Crystal record: LuMnAl (Imma)

LuMnAl was modelled from ScMnAl (Imma) by replacing Sc by Lu.

How was it computed?
VASP relaxed the cell in PBEsol, with PBE PAW potentials (Al, Mn_pv, Lu), a 500 eV cutoff, Gaussian smearing of 0.1 eV. That geometry also served for r2SCAN (VASP). A copy was also relaxed with the machine-learned potential MACE-MPA-0.

Computing times, on virtual CPUs of a shared Intel Xeon server
Method | k-points | One run
PBEsol (VASP) | 11×11×11 | not given
r2SCAN (VASP) | 11×11×11 | not given
MACE-MPA-0 | n/a | under 1 s on 1 CPU
PBEsol+DMFT (w2dynamics) | 8×8×8 | 5.5 min on 8 CPUs
One run is the wall time to compute the 6-atom cell from scratch, at fixed geometry with those k-points, plus any analysis of its bands, orbitals and charges, which differs between methods. DMFT's k-points and times are for primitive cells, which can have fewer atoms, and one run covers its bands and all the iterations of its loop.

The formation energy's elemental references include antiferromagnetic fcc Mn. The density of states is a broadened average over interpolated bands, and can be 20% or more from the value at the Fermi level itself. Bulk LuMnAl was computed with one antiparallel order, which can lower its symmetry. At its relaxed geometry under PBEsol, the parallel order ends about 65 meV per magnetic atom higher, and no other order was tried.

Where are the atoms?
The crystal is orthorhombic (Imma). Its primitive cell in fractional coordinates:
a, b, c = 5.253, 5.253, 5.253 Å; α, β, γ = 121.36°, 118.28°, 90.34°
Al 0 0 0
Al 0.5 0 0.5
Lu 0.8687 0.6187 0.25
Lu 0.1313 0.3813 0.75
Mn 0.5 0.5 0.5
Mn 0.5 0 0

What does the calculation predict?
Method | Formation energy (eV/atom) | Volume per atom (Å³) | Bulk modulus (GPa) | Density of states at E_F (states/eV per atom)
PBEsol | −0.257 | 17.11 | n/a | 0.94
MACE-MPA-0 | −0.290 | 18.19 | 79 | n/a
r2SCAN | n/a | n/a | n/a | 0.75

It has no band gap in PBEsol, and the states at the Fermi level are mainly Mn d. Dynamical mean-field theory (PBEsol+DMFT in w2dynamics; U = 6 eV and J = 0.76 eV on Mn d; no 4f states) describes the paramagnet at 600 K. Such results depend on U and J. The paramagnet is a bad metal, in which d electrons of Mn scatter too strongly to form quasiparticles, so it has no mass enhancement. It has unscreened d moments of up to 2.3 μB.

What is known of its stability?
At 0 K, MACE-MPA-0 finds no imaginary vibration in a supercell of 48 atoms.